Relaxed structures: GaAlO3

The amount of Ti in GaAlO3 was varied, by putting it in place of one Ga atom in cells of 30 and 20 atoms. In each cell the atoms and the lattice relaxed.

Ti substituting for Ga in GaAlO3 (C2/m), 16.7% Ti, spin-polarized, relaxed in PBEsol (VASP):
30
Lattice="-1.3519 3.0209 5.5679 -4.7138 1.5094 -5.5842 -6.0655 -4.53 -0.0176" pbc="T T T"
O -5.167 -0.001 -4.166
Ga -9.307 -1.499 -3.855
O -7.382 -1.452 -3.201
O -9.476 0.004 -2.436
O -3.404 1.511 -2.409
Ti -7.529 -3.02 -1.763
Ga -7.538 0.019 -1.781
O -5.595 0 -1.435
O -5.589 3.023 -1.43
Al -4.691 -1.499 -1.164
Al -10.747 -0.01 -1.168
Al -4.71 1.509 -1.164
O -7.872 -1.463 -0.576
O -1.805 -0.048 -0.558
O -7.865 1.511 -0.589
O -10.324 0.001 0.549
O -4.271 1.502 0.547
O -4.284 -1.503 0.551
Al -7.434 -1.51 1.134
Al -7.431 1.519 1.125
Al -1.361 -0.008 1.151
O -6.53 -3.023 1.387
O -6.546 0.004 1.416
Ga -4.602 0.002 1.733
Ga -4.588 3.006 1.727
O -8.735 -1.569 2.372
O -2.668 0 2.39
O -4.761 1.505 3.147
Ga -2.822 1.493 3.805
O -6.934 -0.003 4.148

Ti substituting for Ga in GaAlO3 (C2/m), 25% Ti, spin-polarized, relaxed in PBEsol (VASP):
20
Lattice="0.0001 -6.0616 0.0004 6.0636 1.5153 0.0136 -1.3543 -3.0312 5.5759" pbc="T T T"
O 1.784 -3.031 0.562
O 1.791 0 0.582
Al 4.698 -4.546 1.167
Al 4.697 -1.515 1.168
O 5.599 -3.031 1.42
O 5.591 0.001 1.452
Ga 1.47 -4.536 1.744
Ga 1.468 -1.526 1.745
O 3.394 -4.5 2.404
O 3.391 -1.562 2.402
O 1.305 -6.061 3.175
O 1.296 -3.032 3.163
Ti 3.25 -6.063 3.839
Ga 3.241 -3.03 3.822
O -0.865 -7.581 4.166
O -0.873 -4.543 4.163
Al 0.014 -6.053 4.425
Al 0.029 -3.041 4.437
O 2.906 -7.613 5.032
O 2.909 -4.51 5.032
